Relaxed structures: Y2RuPt3Ga4

One point defect at a time was put into Y2RuPt3Ga4: Ga vacancy (site 1 of 3); Pt-on-Ga antisite (site 1 of 3); Y interstitial. The perfect cell has 30 atoms. Its lattice was held, and the atoms relaxed.

Y2RuPt3Ga4 (P-4m2), relaxed in PBEsol:
{"group": "P-4m2", "cell": {"a": 4.222, "c": 10.08}, "sites": [["Ga", "1c", 0.5, 0.5, 0.5], ["Ga", "1d", 0, 0, 0.5], ["Ga", "2g", 0, 0.5, 0.1265], ["Pt", "1b", 0.5, 0.5, 0], ["Pt", "2g", 0, 0.5, 0.3666], ["Ru", "1a", 0, 0, 0], ["Y", "2g", 0, 0.5, 0.7632]]}

A neutral Ga vacancy (site 1 of 3) in Y2RuPt3Ga4 (P-4m2), 30-atom cell, relaxed in PBEsol:
{"group": "C222", "cell": {"a": 5.97, "b": 17.912, "c": 10.08}, "sites": [["Ga", "2c", 0, 0.5, 0.5], ["Ga", "4h", 0, 0.1682, 0.5], ["Ga", "4h", 0, 0.3434, 0.5], ["Ga", "4k", 0.25, 0.25, 0.8766], ["Ga", "8l", 0.2493, 0.081, 0.1425], ["Pt", "2a", 0, 0, 0], ["Pt", "4g", 0, 0.3373, 0], ["Pt", "4k", 0.25, 0.25, 0.6302], ["Pt", "8l", 0.1771, 0.0589, 0.3898], ["Ru", "2b", 0, 0.5, 0], ["Ru", "4g", 0, 0.1628, 0], ["Y", "4k", 0.25, 0.25, 0.2315], ["Y", "8l", 0.2491, 0.4148, 0.7653]]}

A neutral Pt-on-Ga antisite (site 1 of 3) in Y2RuPt3Ga4 (P-4m2), 30-atom cell, relaxed in PBEsol:
{"group": "C222", "cell": {"a": 5.97, "b": 17.912, "c": 10.08}, "sites": [["Ga", "2c", 0, 0.5, 0.5], ["Ga", "4h", 0, 0.1579, 0.5], ["Ga", "4h", 0, 0.335, 0.5], ["Ga", "4k", 0.25, 0.25, 0.8649], ["Ga", "8l", 0.2499, 0.0854, 0.1199], ["Pt", "2a", 0, 0, 0], ["Pt", "2d", 0, 0, 0.5], ["Pt", "4g", 0, 0.3297, 0], ["Pt", "4k", 0.25, 0.25, 0.6235], ["Pt", "8l", 0.2336, 0.4151, 0.3572], ["Ru", "2b", 0, 0.5, 0], ["Ru", "4g", 0, 0.1703, 0], ["Y", "4k", 0.25, 0.25, 0.2446], ["Y", "8l", 0.2472, 0.418, 0.7633]]}

A neutral Y interstitial in Y2RuPt3Ga4 (P-4m2), 30-atom cell, relaxed in PBEsol:
31
Lattice="-4.2218 -4.2218 0 -4.222 8.4437 0 0 0 -10.0801" pbc="T T T"
Pt -2.075 2.345 -10.072
Ru -4.131 4.342 -10.073
Ga -2.151 0.177 -8.929
Ga -6.155 4.489 -8.779
Ga -6.342 0.179 -8.621
Y -4.067 6.919 -8.542
Y -4.186 -2.056 -7.86
Y -4.212 2.178 -7.744
Pt -1.63 -0.387 -6.582
Pt -6.909 3.975 -6.405
Y -4.55 5.385 -6.408
Pt -2.109 3.962 -6.151
Ga -3.938 -0.108 -5.689
Ga -2.182 1.692 -5.252
Ga -6.257 2.048 -4.972
Ga -2.436 -2.18 -4.838
Ga -0.096 0.08 -4.606
Ga -4.061 3.574 -4.449
Pt -4.602 -1.662 -3.809
Pt -4.21 1.284 -3.655
Pt -4.309 6.143 -3.734
Y -6.316 4.304 -2.412
Y -1.971 0.142 -2.275
Y -6.404 0.227 -2.26
Ga -4.27 -1.794 -1.431
Ga -4.1 2.301 -1.419
Ga -4.154 6.462 -1.334
Ru -4.13 -3.934 -0.206
Pt -2.148 -1.948 -0.193
Pt -6.166 2.298 -0.094
Ru -4.276 0.229 -0.021
